Relaxed structures: BaAu2PbTe4

In BaAu2PbTe4, every Pb atom was replaced by Si or Sn. Each began in the structure of BaAu2PbTe4, and the atoms and the lattice relaxed within its symmetry.

BaAu2PbTe4 (I222), relaxed in WC (GPAW) (doubtful: it relaxed to a cell whose proportions differ from the given one's by over 8%):
{"group": "I222", "cell": {"a": 7.487, "b": 7.885, "c": 8.793}, "sites": [["Au", "4j", 0, 0.5, 0.1639], ["Ba", "2a", 0, 0, 0], ["Pb", "2c", 0, 0, 0.5], ["Te", "8k", 0.2241, 0.2118, 0.6953]]}

BaAu2PbTe4 (I222), relaxed in GAM (VASP) (doubtful: it relaxed to a cell whose proportions differ from the given one's by over 8%):
{"group": "I222", "cell": {"a": 7.538, "b": 9.059, "c": 9.554}, "sites": [["Au", "4h", 0, 0.193, 0.5], ["Ba", "2a", 0, 0, 0], ["Pb", "2d", 0, 0.5, 0], ["Te", "8k", 0.2281, 0.3066, 0.1723]]}

BaAu2PbTe4 (I222), relaxed in SCAN (GPAW):
{"group": "I222", "cell": {"a": 7.375, "b": 8.528, "c": 8.931}, "sites": [["Au", "4j", 0, 0.5, 0.1682], ["Ba", "2a", 0, 0, 0], ["Pb", "2c", 0, 0, 0.5], ["Te", "8k", 0.2289, 0.1904, 0.687]]}

BaAu2PbTe4 (I222), relaxed in HSE06 (VASP):
{"group": "I222", "cell": {"a": 7.414, "b": 8.617, "c": 8.93}, "sites": [["Au", "4j", 0, 0.5, 0.1704], ["Ba", "2a", 0, 0, 0], ["Pb", "2c", 0, 0, 0.5], ["Te", "8k", 0.2259, 0.1886, 0.6868]]}

BaAu2PbTe4 (I222), relaxed in rev-vdW-DF2 (CP2K):
{"group": "I222", "cell": {"a": 7.632, "b": 8.15, "c": 9.014}, "sites": [["Au", "4j", 0, 0.5, 0.1605], ["Ba", "2a", 0, 0, 0], ["Pb", "2c", 0, 0, 0.5], ["Te", "8k", 0.2255, 0.2061, 0.692]]}

BaAu2SiTe4 (I222), relaxed in PBEsol (our DFT code):
{"group": "I222", "cell": {"a": 7.199, "b": 7.922, "c": 8.738}, "sites": [["Au", "4j", 0, 0.5, 0.164], ["Ba", "2a", 0, 0, 0], ["Si", "2c", 0, 0, 0.5], ["Te", "8k", 0.1995, 0.1885, 0.6679]]}

BaAu2SiTe4 (I222), relaxed in WC (GPAW):
{"group": "I222", "cell": {"a": 7.216, "b": 7.899, "c": 8.765}, "sites": [["Au", "4j", 0, 0.5, 0.1649], ["Ba", "2a", 0, 0, 0], ["Si", "2c", 0, 0, 0.5], ["Te", "8k", 0.1987, 0.1893, 0.6678]]}

BaAu2SiTe4 (I222), relaxed in SCAN (GPAW):
{"group": "I222", "cell": {"a": 7.091, "b": 8.442, "c": 8.873}, "sites": [["Au", "4j", 0, 0.5, 0.1676], ["Ba", "2a", 0, 0, 0], ["Si", "2c", 0, 0, 0.5], ["Te", "8k", 0.2024, 0.1767, 0.6652]]}

BaAu2SiTe4 (I222), relaxed in LC-ωPBE (our DFT code):
{"group": "I222", "cell": {"a": 7.086, "b": 8.525, "c": 8.774}, "sites": [["Au", "4j", 0, 0.5, 0.1727], ["Ba", "2a", 0, 0, 0], ["Si", "2c", 0, 0, 0.5], ["Te", "8k", 0.1999, 0.1723, 0.6627]]}

BaAu2SiTe4 (I222), relaxed in HSE06 (VASP):
{"group": "I222", "cell": {"a": 7.14, "b": 8.545, "c": 8.838}, "sites": [["Au", "4j", 0, 0.5, 0.1708], ["Ba", "2a", 0, 0, 0], ["Si", "2c", 0, 0, 0.5], ["Te", "8k", 0.2001, 0.1743, 0.6651]]}

BaAu2SnTe4 (I222), relaxed in PBEsol (our DFT code):
{"group": "I222", "cell": {"a": 7.351, "b": 8.116, "c": 8.796}, "sites": [["Au", "4j", 0, 0.5, 0.1631], ["Ba", "2a", 0, 0, 0], ["Sn", "2c", 0, 0, 0.5], ["Te", "8k", 0.2183, 0.1978, 0.6847]]}

BaAu2SnTe4 (I222), relaxed in WC (GPAW):
{"group": "I222", "cell": {"a": 7.361, "b": 8.095, "c": 8.818}, "sites": [["Au", "4j", 0, 0.5, 0.1639], ["Ba", "2a", 0, 0, 0], ["Sn", "2c", 0, 0, 0.5], ["Te", "8k", 0.217, 0.1985, 0.6844]]}

BaAu2SnTe4 (I222), relaxed in GAM (VASP) (doubtful: it relaxed to a cell whose proportions differ from the given one's by over 8%):
{"group": "I222", "cell": {"a": 7.45, "b": 9.029, "c": 9.544}, "sites": [["Au", "4h", 0, 0.1866, 0.5], ["Ba", "2a", 0, 0, 0], ["Sn", "2d", 0, 0.5, 0], ["Te", "8k", 0.2186, 0.3148, 0.1679]]}

BaAu2SnTe4 (I222), relaxed in SCAN (GPAW):
{"group": "I222", "cell": {"a": 7.3, "b": 8.596, "c": 8.917}, "sites": [["Au", "4j", 0, 0.5, 0.1682], ["Ba", "2a", 0, 0, 0], ["Sn", "2c", 0, 0, 0.5], ["Te", "8k", 0.2217, 0.1846, 0.6812]]}

BaAu2SnTe4 (I222), relaxed in LC-ωPBE (our DFT code):
{"group": "I222", "cell": {"a": 7.283, "b": 8.736, "c": 8.816}, "sites": [["Au", "4j", 0, 0.5, 0.1728], ["Ba", "2a", 0, 0, 0], ["Sn", "2c", 0, 0, 0.5], ["Te", "8k", 0.2171, 0.1779, 0.6777]]}

BaAu2SnTe4 (I222), relaxed in HSE06 (VASP):
{"group": "I222", "cell": {"a": 7.334, "b": 8.755, "c": 8.894}, "sites": [["Au", "4j", 0, 0.5, 0.1717], ["Ba", "2a", 0, 0, 0], ["Sn", "2c", 0, 0, 0.5], ["Te", "8k", 0.2185, 0.1811, 0.6811]]}

BaAu2SnTe4 (I222), relaxed in rev-vdW-DF2 (CP2K):
{"group": "I222", "cell": {"a": 7.523, "b": 8.362, "c": 8.959}, "sites": [["Au", "4j", 0, 0.5, 0.164], ["Ba", "2a", 0, 0, 0], ["Sn", "2c", 0, 0, 0.5], ["Te", "8k", 0.2177, 0.1936, 0.684]]}
